Relaxed structures: Mn

In pure Mn, every Mn atom was replaced by Ti, Co, Ni or W. Each began in the structure of Mn, and the atoms and the lattice relaxed within its symmetry.

Ti (Fm-3m), relaxed in LDA (VASP):
{"group": "Fm-3m", "cell": {"a": 3.999}, "sites": [["Ti", "4a", 0, 0, 0]]}

W (Fm-3m), unstable to distortion according to a learned potential, relaxed in LDA (VASP):
{"group": "Fm-3m", "cell": {"a": 3.981}, "sites": [["W", "4a", 0, 0, 0]]}
